Relaxed structures: WIr

Films of WIr with (001) faces were cut to different thicknesses. Each has the bulk's composition, and bare surfaces. The in-plane lattice was held at the bulk's, and all atoms relaxed.

The (001) surface of WIr (Pmma), 4.8 Å film, relaxed in r2SCAN (VASP):
4
Lattice="4.465 0 0 0 2.7709 0 0 0 16.1095" pbc="T T F"
Ir 3.349 1.385 6.623
W 1.116 0 7.214
W 3.349 0 8.896
Ir 1.116 1.385 9.486

The (001) surface of WIr (Pmma), 4.8 Å film, relaxed in PBEsol (GPAW):
4
Lattice="4.4417 0 0 0 2.7555 0 0 0 16.1095" pbc="T T F"
Ir 3.331 1.378 6.628
W 1.11 0 7.218
W 3.331 0 8.891
Ir 1.11 1.378 9.481

The (001) surface of WIr (Pmma), 9.6 Å film, relaxed in r2SCAN (VASP):
8
Lattice="4.465 0 0 0 2.7709 0 0 0 20.9197" pbc="T T F"
Ir 3.349 1.385 6.564
W 1.116 0 7.22
W 3.349 0 8.861
Ir 1.116 1.385 9.597
Ir 3.349 1.385 11.323
W 1.116 0 12.059
W 3.349 0 13.7
Ir 1.116 1.385 14.356

The (001) surface of WIr (Pmma), 9.6 Å film, relaxed in PBEsol (GPAW):
8
Lattice="4.4417 0 0 0 2.7555 0 0 0 20.9197" pbc="T T F"
Ir 3.331 1.378 6.591
W 1.11 0 7.233
W 3.331 0 8.874
Ir 1.11 1.378 9.606
Ir 3.331 1.378 11.314
W 1.11 0 12.046
W 3.331 0 13.687
Ir 1.11 1.378 14.328

The (001) surface of WIr (Pmma), 14.4 Å film, relaxed in r2SCAN (VASP):
12
Lattice="4.465 0 0 0 2.7709 0 0 0 25.73" pbc="T T F"
Ir 3.349 1.385 6.554
W 1.116 0 7.207
W 3.349 0 8.857
Ir 1.116 1.385 9.582
Ir 3.349 1.385 11.297
W 1.116 0 12.039
W 3.349 0 13.691
Ir 1.116 1.385 14.433
Ir 3.349 1.385 16.148
W 1.116 0 16.873
W 3.349 0 18.523
Ir 1.116 1.385 19.176

The (001) surface of WIr (Pmma), 14.4 Å film, relaxed in PBEsol (GPAW):
12
Lattice="4.4417 0 0 0 2.7555 0 0 0 25.73" pbc="T T F"
Ir 3.331 1.378 6.595
W 1.11 0 7.237
W 3.331 0 8.884
Ir 1.11 1.378 9.608
Ir 3.331 1.378 11.304
W 1.11 0 12.041
W 3.331 0 13.689
Ir 1.11 1.378 14.426
Ir 3.331 1.378 16.122
W 1.11 0 16.846
W 3.331 0 18.493
Ir 1.11 1.378 19.135

The (001) surface of WIr (Pmma), 19.2 Å film, relaxed in r2SCAN (VASP):
16
Lattice="4.465 0 0 0 2.7709 0 0 0 30.5402" pbc="T T F"
Ir 3.349 1.385 6.544
W 1.116 0 7.2
W 3.349 0 8.85
Ir 1.116 1.385 9.569
Ir 3.349 1.385 11.289
W 1.116 0 12.03
W 3.349 0 13.69
Ir 1.116 1.385 14.416
Ir 3.349 1.385 16.124
W 1.116 0 16.851
W 3.349 0 18.511
Ir 1.116 1.385 19.251
Ir 3.349 1.385 20.971
W 1.116 0 21.69
W 3.349 0 23.34
Ir 1.116 1.385 23.996

The (001) surface of WIr (Pmma), 19.2 Å film, relaxed in PBEsol (GPAW):
16
Lattice="4.4417 0 0 0 2.7555 0 0 0 30.5402" pbc="T T F"
Ir 3.331 1.378 6.599
W 1.11 0 7.243
W 3.331 0 8.889
Ir 1.11 1.378 9.608
Ir 3.331 1.378 11.311
W 1.11 0 12.047
W 3.331 0 13.7
Ir 1.11 1.378 14.424
Ir 3.331 1.378 16.116
W 1.11 0 16.84
W 3.331 0 18.493
Ir 1.11 1.378 19.229
Ir 3.331 1.378 20.932
W 1.11 0 21.651
W 3.331 0 23.297
Ir 1.11 1.378 23.942
